Tetragonal Pb2KCuS2F2 from first principles

Pb2KCuS2F2 was derived from Sr2AgCuS2F2 (P-4m2) by replacing Sr by Pb, then replacing Ag by K.

The geometry is from r2SCAN (VASP, 520 eV cutoff) under symmetry constraints. Single-point runs followed with the hybrid HSE06 (VASP). Values from PBEsol (VASP) and the machine-learned potential SevenNet-0 follow a separate relaxation.

Computing times, on virtual CPUs of a shared AMD EPYC server
Method | k-points | One run
r2SCAN (VASP) | 6×6×3 | 4.4 min on 2 CPUs
PBEsol (VASP) | 6×6×3 | 2.8 min on 1 CPU
TM (VASP) | 6×6×3 | 7.9 min on 1 CPU
HSE12 (VASP) | 3×3×2 | 2.2 min on 8 CPUs
HSE06 (VASP) | 4×4×2 | 5.1 min on 16 CPUs
SevenNet-0 | n/a | under 1 s on 1 CPU
One run is the wall time to compute the 8-atom cell from scratch, at fixed geometry with those k-points, plus any analysis of its bands, orbitals and charges, which differs between methods. Semilocal runs correct the energies, forces and stresses of HSE06 (VASP) for a coarse k-mesh, and a single run's time leaves them out.

A machine-learned potential finds that this structure, once disturbed, distorts and gains at least 259 meV per atom. Spin-orbit coupling is left out of the properties listed below, though the crystal holds Pb. The formation energy's elemental references include the S8 molecule. The HSE06 k-mesh is coarse, which can put its gap about 0.05 eV off.

The crystal is tetragonal (P-4m2). Its primitive cell in extended XYZ format, in Å:
8
Lattice="4.1829 0 0 0 4.1829 0 0 0 9.2146" pbc="T T T"
F 2.091 2.091 4.607
F 0 0 4.607
S 0 2.091 7.392
S 2.091 0 1.822
Cu 2.091 2.091 0
Pb 0 2.091 3.165
Pb 2.091 0 6.05
K 0 0 0

Pb has 4 F at 2.54 and 4 S at 3.25 Å.

Property | r2SCAN | HSE06 | PBEsol | SevenNet-0
Band gap (eV) | 1.65 | 2.37 | 1.35 | n/a
Formation energy (eV/atom) | −1.136 | n/a | −0.973 | −0.990
Volume per atom (Å³) | 20.15 | n/a | 19.48 | 20.94
Harmonic-mean electron mass (m_e) | 0.535 | 0.474 | n/a | n/a

In r2SCAN the gap is indirect; the valence edge is mainly Cu d and S p; the conduction edge is mainly Pb p and Cu d.

At 0 K, SevenNet-0 finds it unstable, with imaginary vibration at the zone centre (down to 168i cm⁻¹).